Relaxed structures: WGeSi

Films of WGeSi with (100) faces were cut to different thicknesses. Each has the bulk's composition, and bare surfaces. The in-plane lattice was held at the bulk's, and all atoms relaxed.

The (100) surface of WGeSi (P4/nmm), 6.5 Å film, relaxed in PBEsol (GPAW):
12
Lattice="3.2539 0 0 0 8.0331 0 0 0 17.8815" pbc="T T F"
Ge 0 4.627 6.345
Si 0 7.458 6.605
W 0 1.912 6.699
Si 1.627 0.631 8.141
Ge 1.627 3.364 8.092
W 1.627 6.065 8.132
W 0 1.968 9.749
Si 0 7.402 9.74
Ge 0 4.67 9.79
W 1.627 6.121 11.183
Si 1.627 0.575 11.276
Ge 1.627 3.406 11.536

The (100) surface of WGeSi (P4/nmm), 8.1 Å film, relaxed in PBEsol (GPAW):
15
Lattice="3.2539 0 0 0 8.0331 0 0 0 19.5087" pbc="T T F"
Ge 0 4.665 6.351
Si 0 7.443 6.611
W 0 1.91 6.738
Si 1.627 0.634 8.14
Ge 1.627 3.369 8.068
W 1.627 6.083 8.157
W 0 1.979 9.754
Ge 0 4.715 9.754
Si 0 7.377 9.754
Si 1.627 0.634 11.368
Ge 1.627 3.369 11.441
W 1.627 6.083 11.352
W 0 1.91 12.771
Si 0 7.443 12.898
Ge 0 4.665 13.158

The (100) surface of WGeSi (P4/nmm), 9.8 Å film, relaxed in PBEsol (GPAW):
18
Lattice="3.2539 0 0 0 8.0331 0 0 0 21.1359" pbc="T T F"
Ge 0 4.642 6.342
Si 0 7.454 6.611
W 0 1.914 6.703
Si 1.627 0.638 8.137
Ge 1.627 3.354 8.07
W 1.627 6.076 8.142
Ge 0 4.723 9.738
Si 0 7.385 9.738
W 0 1.945 9.784
Si 1.627 0.648 11.398
Ge 1.627 3.31 11.398
W 1.627 6.088 11.352
W 0 1.957 12.993
Si 0 7.395 12.999
Ge 0 4.679 13.066
W 1.627 6.119 14.433
Si 1.627 0.579 14.524
Ge 1.627 3.391 14.794

The (100) surface of WGeSi (P4/nmm), 11.4 Å film, relaxed in PBEsol (GPAW):
21
Lattice="3.2539 0 0 0 8.0331 0 0 0 22.7631" pbc="T T F"
Ge 0 4.688 6.32
Si 0 7.432 6.613
W 0 1.905 6.721
Ge 1.627 3.373 8.045
Si 1.627 0.633 8.136
W 1.627 6.08 8.176
Ge 0 4.721 9.745
W 0 1.951 9.787
Si 0 7.384 9.756
Si 1.627 0.647 11.382
Ge 1.627 3.297 11.382
W 1.627 6.097 11.382
W 0 1.951 12.976
Ge 0 4.721 13.018
Si 0 7.384 13.007
Si 1.627 0.633 14.627
W 1.627 6.08 14.587
Ge 1.627 3.373 14.718
W 0 1.905 16.042
Si 0 7.432 16.15
Ge 0 4.688 16.443
